Nb6GaPt (Pm-3)

Nb6GaPt was modelled from Nb3Al (Pm-3n) by replacing 50% of the Al by Ga in an ordered pattern, then replacing Al by Pt.

How was it computed?
We optimised the atoms and lattice with plane-wave r2SCAN in VASP, keeping the symmetry. For comparison we relaxed it with PBEsol (Quantum ESPRESSO) and the machine-learned potential SevenNet-0.

Computing times, on virtual CPUs of a shared Intel Xeon server
Method | k-points | One run
r2SCAN (VASP) | 7×7×7 | not given
r2SCAN (GPAW) | 7×7×7 | 2 min on 4 CPUs
PBEsol (Quantum ESPRESSO) | 7×7×7 | not given
MS2 (GPAW) | 7×7×7 | 2.1 min on 4 CPUs
SevenNet-0 | n/a | under 1 s on 1 CPU
One run is the wall time to compute the 8-atom cell from scratch, at fixed geometry with those k-points, plus any analysis of its bands, orbitals and charges, which differs between methods.

The density of states is a broadened average over interpolated bands, and can be 20% or more from the value at the Fermi level itself.

Where are the atoms?
Cubic, Pm-3 (No. 200), with a = 5.165 Å
Ga 1a (0, 0, 0)
Pt 1b (1/2, 1/2, 1/2)
Nb 6g (0, 0.253, 1/2)

What is known of its stability?
At 0 K, SevenNet-0 finds no imaginary vibration in a supercell of 64 atoms.

What does the calculation predict?
Property | r2SCAN | PBEsol | SevenNet-0
Formation energy (eV/atom) | −0.357 | −0.329 | −0.292
Volume per atom (Å³) | 17.22 | 16.82 | 17.64
Bulk modulus (GPa) | n/a | n/a | 177
Density of states at E_F (states/eV per atom) | 1.41 | 1.48 | n/a

It has no band gap in r2SCAN, and the states at the Fermi level are mainly Nb d.